Relaxed structures: Ge7C

The amount of Bi in Ge7C was varied, by putting it in place of one Ge atom (site 2 of 7) in cells of 32 and 8 atoms. In each cell the atoms and the lattice relaxed.

Bi substituting for Ge (site 2 of 7) in Ge7C (P3m1), 3.57% Bi, relaxed in PBEsol (GPAW):
{"group": "P3m1", "cell": {"a": 7.746, "c": 12.747}, "sites": [["Bi", "1a", 0, 0, 0.568], ["C", "1c", "2/3", "1/3", 0.3428], ["C", "3d", 0.1817, 0.3633, 0.3385], ["Ge", "1a", 0, 0, 0.118], ["Ge", "1a", 0, 0, 0.3545], ["Ge", "1a", 0, 0, 0.9222], ["Ge", "1b", "1/3", "2/3", 0.6552], ["Ge", "1b", "1/3", "2/3", 0.8479], ["Ge", "1c", "2/3", "1/3", 0.1851], ["Ge", "3d", 0.0064, 0.5032, 0.5763], ["Ge", "3d", 0.0188, 0.5094, 0.3811], ["Ge", "3d", 0.1726, 0.3451, 0.1813], ["Ge", "3d", 0.3321, 0.1661, 0.8473], ["Ge", "3d", 0.3551, 0.1776, 0.6548], ["Ge", "3d", 0.5005, 0.001, 0.9166], ["Ge", "3d", 0.5025, 0.0049, 0.1063]]}

Bi substituting for Ge (site 2 of 7) in Ge7C (P3m1), 14.3% Bi, relaxed in PBEsol (GPAW):
8
Lattice="3.961 0 0 -1.9805 3.4303 0 0 0 13.1428" pbc="T T T"
Ge 0 0 1.479
Ge 0 2.287 2.322
C 0 2.287 4.35
Ge 0 0 4.568
Bi 0 0 7.484
Ge 1.981 1.143 8.868
Ge 1.981 1.143 11.332
Ge 0 0 12.168
